Mg24LuEu4 (I-43m)

The starting structure is that of Mg24Lu5 (I-43m), with the Lu on one of its sites replaced by Eu.

Method
VASP relaxed the atoms and the lattice in PBE+U, with PBE PAW potentials (Mg, Eu, Lu_3), a 520 eV cutoff, Gaussian smearing of 0.1 eV, U = 6 eV on Eu f and 3×3×3 k-points along the computed cell's own vectors. The spins are collinear and spin–orbit coupling is left out, so no moment has an orbital part. An atom's moment is the part within a sphere round it, so the atoms' moments needn't add up to the cell's. In a test, a search of spin orders like the one below ended with antiparallel spins for three in four known antiferromagnets, and with parallel ones for seven in eight ferromagnets.

Computing times, on virtual CPUs of a shared Intel Xeon server
Method | k-points | Work | Runs | Total CPU time
PBE+U (VASP) | 3×3×3 | 1 cell of 29 atoms, relaxed | 4 | 6.1 h
A total includes any relaxation, mostly from another method's geometry, and further runs for band edges, spin states, other properties or references, whose cells and meshes can differ.

The PBE+U formation energy is against the pure elements, each relaxed by the same method, and has no fitted corrections. In a test on known compounds, such values lay typically 0.05 eV per atom from measured enthalpies, and over 0.18 in one case of ten. It doesn't show whether the crystal is stable against other compounds.

Results
Net spin moment of the 29-atom cell: PBE+U gives 30.37 μB
Formation energy: PBE+U gives −0.029 eV/atom
Volume: PBE+U gives 26.13 Å³ per atom

In PBE+U the state given has parallel spins, and no gap or one of under 0.1 eV. Its spins started with sizes of 7 μB on Eu. The crystal was first relaxed from a start with parallel spins, and two other patterns of signs were then tried at that geometry. The first state is the one given. The nearest other had antiparallel spins that don't cancel, with a net moment of 15.38 μB for this cell, and lay 10 meV per atom of Eu above it. An order that wasn't tried may lie lower. The relaxation kept the symmetry of the atoms and their starting spins. Any distortions of under 0.02 Å were then averaged out.

Structure
The crystal is cubic (I-43m). Its 29-atom cell in fractional coordinates:
a, b, c = 9.948, 9.948, 9.948 Å; α, β, γ = 109.47°, 109.47°, 109.47°
Mg 0.389 0.6706 0
Mg 0.7184 0.3294 0.3294
Mg 0.389 0 0.6706
Mg 0.6706 0.389 0
Mg 0 0.389 0.6706
Mg 0.3294 0.7184 0.3294
Mg 0.3294 0.3294 0.7184
Mg 0 0.6706 0.389
Mg 0.6706 0 0.389
Mg 0.611 0.611 0.2816
Mg 0.2816 0.611 0.611
Mg 0.611 0.2816 0.611
Mg 0.3701 0.1899 0
Mg 0.1802 0.8101 0.8101
Mg 0.3701 0 0.1899
Mg 0.1899 0.3701 0
Mg 0 0.3701 0.1899
Mg 0.8101 0.1802 0.8101
Mg 0.8101 0.8101 0.1802
Mg 0 0.1899 0.3701
Mg 0.1899 0 0.3701
Mg 0.6299 0.6299 0.8198
Mg 0.8198 0.6299 0.6299
Mg 0.6299 0.8198 0.6299
Eu 0.6267 0 0
Eu 0 0.6267 0
Eu 0 0 0.6267
Eu 0.3733 0.3733 0.3733
Lu 0 0 0

Spin moments in μB, in the same order of atoms:
PBE+U: 0.00 0.00 0.00 0.00 0.00 0.00 0.00 0.00 0.00 0.00 0.00 0.00 0.00 0.00 0.00 0.00 0.00 0.00 0.00 0.00 0.00 0.00 0.00 0.00 6.78 6.78 6.78 6.78 0.08